Relaxed structures: AgCu7

In AgCu7, every Cu atom was replaced by Ru or Ir. Each began in the structure of AgCu7, and the atoms and the lattice relaxed within its symmetry.

AgCu7 (P4/mmm), relaxed in AM05 (VASP):
{"group": "P4/mmm", "cell": {"a": 2.619, "c": 14.059}, "sites": [["Ag", "1b", 0, 0, 0.5], ["Cu", "1a", 0, 0, 0], ["Cu", "2g", 0, 0, 0.2388], ["Cu", "2h", 0.5, 0.5, 0.1194], ["Cu", "2h", 0.5, 0.5, 0.3584]]}

AgCu7 (P4/mmm), relaxed in r2SCAN+SOC (our DFT code):
{"group": "P4/mmm", "cell": {"a": 2.633, "c": 14.084}, "sites": [["Ag", "1b", 0, 0, 0.5], ["Cu", "1a", 0, 0, 0], ["Cu", "2g", 0, 0, 0.2379], ["Cu", "2h", 0.5, 0.5, 0.1189], ["Cu", "2h", 0.5, 0.5, 0.3568]]}

AgCu7 (P4/mmm), relaxed in OFR2 (VASP):
{"group": "P4/mmm", "cell": {"a": 2.62, "c": 14.034}, "sites": [["Ag", "1b", 0, 0, 0.5], ["Cu", "1a", 0, 0, 0], ["Cu", "2g", 0, 0, 0.2386], ["Cu", "2h", 0.5, 0.5, 0.1191], ["Cu", "2h", 0.5, 0.5, 0.358]]}

AgCu7 (P4/mmm), relaxed in HSE12 (our DFT code):
{"group": "P4/mmm", "cell": {"a": 2.69, "c": 14.129}, "sites": [["Ag", "1b", 0, 0, 0.5], ["Cu", "1a", 0, 0, 0], ["Cu", "2g", 0, 0, 0.2388], ["Cu", "2h", 0.5, 0.5, 0.1196], ["Cu", "2h", 0.5, 0.5, 0.3583]]}

AgRu7 (P4/mmm), relaxed in PBEsol (our DFT code):
{"group": "P4/mmm", "cell": {"a": 2.681, "c": 15.366}, "sites": [["Ag", "1b", 0, 0, 0.5], ["Ru", "1a", 0, 0, 0], ["Ru", "2g", 0, 0, 0.247], ["Ru", "2h", 0.5, 0.5, 0.1204], ["Ru", "2h", 0.5, 0.5, 0.3608]]}

AgRu7 (P4/mmm), relaxed in AM05 (VASP):
{"group": "P4/mmm", "cell": {"a": 2.67, "c": 15.306}, "sites": [["Ag", "1b", 0, 0, 0.5], ["Ru", "1a", 0, 0, 0], ["Ru", "2g", 0, 0, 0.2469], ["Ru", "2h", 0.5, 0.5, 0.1202], ["Ru", "2h", 0.5, 0.5, 0.3602]]}

AgRu7 (P4/mmm), relaxed in r2SCAN+SOC (our DFT code):
{"group": "P4/mmm", "cell": {"a": 2.694, "c": 15.476}, "sites": [["Ag", "1b", 0, 0, 0.5], ["Ru", "1a", 0, 0, 0], ["Ru", "2g", 0, 0, 0.2466], ["Ru", "2h", 0.5, 0.5, 0.1199], ["Ru", "2h", 0.5, 0.5, 0.3595]]}

AgRu7 (P4/mmm), relaxed in OFR2 (VASP):
{"group": "P4/mmm", "cell": {"a": 2.686, "c": 15.405}, "sites": [["Ag", "1b", 0, 0, 0.5], ["Ru", "1a", 0, 0, 0], ["Ru", "2g", 0, 0, 0.247], ["Ru", "2h", 0.5, 0.5, 0.1204], ["Ru", "2h", 0.5, 0.5, 0.3606]]}

AgRu7 (P4/mmm), relaxed in HSE06 (our DFT code):
{"group": "P4/mmm", "cell": {"a": 2.674, "c": 15.438}, "sites": [["Ag", "1b", 0, 0, 0.5], ["Ru", "1a", 0, 0, 0], ["Ru", "2g", 0, 0, 0.2462], ["Ru", "2h", 0.5, 0.5, 0.1193], ["Ru", "2h", 0.5, 0.5, 0.3578]]}

AgRu7 (P4/mmm), relaxed in HSE12 (our DFT code):
{"group": "P4/mmm", "cell": {"a": 2.668, "c": 15.417}, "sites": [["Ag", "1b", 0, 0, 0.5], ["Ru", "1a", 0, 0, 0], ["Ru", "2g", 0, 0, 0.2462], ["Ru", "2h", 0.5, 0.5, 0.1191], ["Ru", "2h", 0.5, 0.5, 0.3574]]}

AgIr7 (P4/mmm), relaxed in r2SCAN (our DFT code):
{"group": "P4/mmm", "cell": {"a": 2.724, "c": 15.708}, "sites": [["Ag", "1b", 0, 0, 0.5], ["Ir", "1a", 0, 0, 0], ["Ir", "2g", 0, 0, 0.2455], ["Ir", "2h", 0.5, 0.5, 0.1223], ["Ir", "2h", 0.5, 0.5, 0.3623]]}

AgIr7 (P4/mmm), relaxed in PBEsol (our DFT code):
{"group": "P4/mmm", "cell": {"a": 2.714, "c": 15.602}, "sites": [["Ag", "1b", 0, 0, 0.5], ["Ir", "1a", 0, 0, 0], ["Ir", "2g", 0, 0, 0.2462], ["Ir", "2h", 0.5, 0.5, 0.1228], ["Ir", "2h", 0.5, 0.5, 0.3638]]}

AgIr7 (P4/mmm), relaxed in r2SCAN+SOC (our DFT code):
{"group": "P4/mmm", "cell": {"a": 2.725, "c": 15.722}, "sites": [["Ag", "1b", 0, 0, 0.5], ["Ir", "1a", 0, 0, 0], ["Ir", "2g", 0, 0, 0.2454], ["Ir", "2h", 0.5, 0.5, 0.1223], ["Ir", "2h", 0.5, 0.5, 0.3623]]}

AgIr7 (P4/mmm), relaxed in OFR2 (VASP):
{"group": "P4/mmm", "cell": {"a": 2.72, "c": 15.636}, "sites": [["Ag", "1b", 0, 0, 0.5], ["Ir", "1a", 0, 0, 0], ["Ir", "2g", 0, 0, 0.2461], ["Ir", "2h", 0.5, 0.5, 0.1228], ["Ir", "2h", 0.5, 0.5, 0.3638]]}

AgIr7 (P4/mmm), relaxed in HSE06 (our DFT code):
{"group": "P4/mmm", "cell": {"a": 2.711, "c": 15.668}, "sites": [["Ag", "1b", 0, 0, 0.5], ["Ir", "1a", 0, 0, 0], ["Ir", "2g", 0, 0, 0.2452], ["Ir", "2h", 0.5, 0.5, 0.1216], ["Ir", "2h", 0.5, 0.5, 0.3608]]}

AgIr7 (P4/mmm), relaxed in HSE12 (our DFT code):
{"group": "P4/mmm", "cell": {"a": 2.707, "c": 15.654}, "sites": [["Ag", "1b", 0, 0, 0.5], ["Ir", "1a", 0, 0, 0], ["Ir", "2g", 0, 0, 0.2452], ["Ir", "2h", 0.5, 0.5, 0.1213], ["Ir", "2h", 0.5, 0.5, 0.3604]]}

AgRu7 (P4/mmm), held on the lattice of AgCu7, relaxed in r2SCAN (our DFT code):
{"group": "P4/mmm", "cell": {"a": 2.633, "c": 14.085}, "sites": [["Ag", "1b", 0, 0, 0.5], ["Ru", "1a", 0, 0, 0], ["Ru", "2g", 0, 0, 0.2499], ["Ru", "2h", 0.5, 0.5, 0.1226], ["Ru", "2h", 0.5, 0.5, 0.3671]]}

AgRu7 (P4/mmm), held on the lattice of AgCu7, relaxed in PBEsol (our DFT code):
{"group": "P4/mmm", "cell": {"a": 2.617, "c": 14.052}, "sites": [["Ag", "1b", 0, 0, 0.5], ["Ru", "1a", 0, 0, 0], ["Ru", "2g", 0, 0, 0.2498], ["Ru", "2h", 0.5, 0.5, 0.1228], ["Ru", "2h", 0.5, 0.5, 0.3676]]}

AgRu7 (P4/mmm), held on the lattice of AgCu7, relaxed in r2SCAN+SOC (our DFT code):
{"group": "P4/mmm", "cell": {"a": 2.633, "c": 14.084}, "sites": [["Ag", "1b", 0, 0, 0.5], ["Ru", "1a", 0, 0, 0], ["Ru", "2g", 0, 0, 0.2499], ["Ru", "2h", 0.5, 0.5, 0.1226], ["Ru", "2h", 0.5, 0.5, 0.3671]]}

AgRu7 (P4/mmm), held on the lattice of AgCu7, relaxed in OFR2 (VASP):
{"group": "P4/mmm", "cell": {"a": 2.619, "c": 14.035}, "sites": [["Ag", "1b", 0, 0, 0.5], ["Ru", "1a", 0, 0, 0], ["Ru", "2g", 0, 0, 0.25], ["Ru", "2h", 0.5, 0.5, 0.1229], ["Ru", "2h", 0.5, 0.5, 0.3678]]}

AgRu7 (P4/mmm), held on the lattice of AgCu7, relaxed in HSE06 (our DFT code):
{"group": "P4/mmm", "cell": {"a": 2.684, "c": 14.157}, "sites": [["Ag", "1b", 0, 0, 0.5], ["Ru", "1a", 0, 0, 0], ["Ru", "2g", 0, 0, 0.2499], ["Ru", "2h", 0.5, 0.5, 0.1215], ["Ru", "2h", 0.5, 0.5, 0.3647]]}

AgRu7 (P4/mmm), held on the lattice of AgCu7, relaxed in HSE12 (our DFT code):
{"group": "P4/mmm", "cell": {"a": 2.689, "c": 14.14}, "sites": [["Ag", "1b", 0, 0, 0.5], ["Ru", "1a", 0, 0, 0], ["Ru", "2g", 0, 0, 0.25], ["Ru", "2h", 0.5, 0.5, 0.1213], ["Ru", "2h", 0.5, 0.5, 0.3642]]}
